Crystal record: MnFe2Co3 (Pmmm)

This crystal was derived from MnFe2Ni3 (Pmmm; itself made from NiFe by substitution) by replacing Ni by Co.

Method
Structure relaxed by PBEsol in the program GPAW. Also run on that structure: r2SCAN (GPAW).

Computing times, on virtual CPUs of a shared server
Method | k-points | One run
PBEsol (GPAW) | 17×11×6 | 10 min on 8 CPUs
r2SCAN (GPAW) | 17×11×6 | 22 min on 8 CPUs
One run is the wall time to compute the 6-atom cell from scratch, at fixed geometry with those k-points, plus any analysis of its bands, orbitals and charges, which differs between methods.

The density of states is a broadened average over interpolated bands, and can be 20% or more from the value at the Fermi level itself. The spins were started parallel, and another order may lie lower.

Structure
The crystal is orthorhombic (Pmmm). Its primitive cell in POSCAR format:
MnFe2Co3
1.0
0 0 2.4469
-3.4608 0 0
0 -7.351 0
Mn Fe Co
1 2 3
Direct
0 0 0.5
0 0 0.8321
0 0 0.1679
0.5 0.5 0
0.5 0.5 0.3368
0.5 0.5 0.6632

Properties
Spin moment per atom (μB): r2SCAN gives 2.24
Density of states at E_F (states/eV per atom): r2SCAN gives 0.90

The machine-learned potential MACE-MPA-0 has no result, as it relaxes the crystal to another structure.

Stability
In PBEsol it is unstable against its elements.